Crystal record: Li3ZnAg3 (Amm2)

Li3ZnAg3 was derived from Mg4Ag3 (I4/mmm) by replacing Mg by Li, then replacing 25% of the Li by Zn in an ordered pattern.

Method
VASP relaxed the cell in r2SCAN, with PBE PAW potentials (Li_sv, Zn, Ag), a 520 eV cutoff, Gaussian smearing of 0.1 eV. A copy was also relaxed with PBEsol (VASP).

Computing times, on virtual CPUs of a shared Intel Xeon server
Method | k-points | One run
r2SCAN (VASP) | 7×7×7 | 4.9 min on 16 CPUs
PBEsol (VASP) | 7×7×7 | 2.7 min on 4 CPUs
One run is the wall time to compute the 14-atom cell from scratch, at fixed geometry with those k-points, plus any analysis of its bands, orbitals and charges, which differs between methods.

Optical values are for the mean permittivity over polarisations, from direct transitions, broadened by 0.1 eV or more, and lack excitons, local fields and phonons. They have a k-mesh of their own (10×10×10), which can leave them a few per cent off. Free electrons have Gaussian fillings of 0.2 eV here, and an assumed damping of 0.1 eV. In tests on known metals, the reflectance of orange or red light was typically 5 points off, but up to 30 in coloured ones such as copper and gold. A good reflector's index mostly follows from the damping, and can be several times off. In tests on known crystals, the index and extinction at 193 nm were typically 0.1 off, and at times 0.6. The density of states is a broadened average over interpolated bands, and can be 20% or more from the value at the Fermi level itself.

Properties
Property | r2SCAN | PBEsol
Formation energy (eV/atom) | −0.173 | −0.184
Volume per atom (Å³) | 15.28 | 14.91
Reflectance at 589 nm (%) | 88.5 | 88.8
Refractive index at 589 nm | 0.61 | 0.56
Extinction coefficient at 193 nm | 1.37 | 1.36
Density of states within 0.4 eV of E_F (states/eV per atom) | 0.28 | 0.30

It has no band gap in r2SCAN.

Stability
Its r2SCAN energy of mixing from Li4Ag3 and Zn4Ag3 in the I4/mmm structure is −45 meV/atom.

Structure
The crystal is orthorhombic, Amm2 (No. 38), with a = 4.548 Å, b = 4.540 Å, c = 20.723 Å. Its sites are Zn 2a (0, 0, 0.7139), 2b (1/2, 0, 0.9283); Li 2b (1/2, 0, 0.2138), 2b (1/2, 0, 0.7880), 2a (0, 0, 0.2834), 2a (0, 0, 0.5739), 2b (1/2, 0, 0.0708), 2a (0, 0, 0.4278); Ag 2a (0, 0, 0.9992), 2b (1/2, 0, 0.5013), 2a (0, 0, 0.8532), 2b (1/2, 0, 0.3583), 2b (1/2, 0, 0.6447), 2a (0, 0, 0.1433).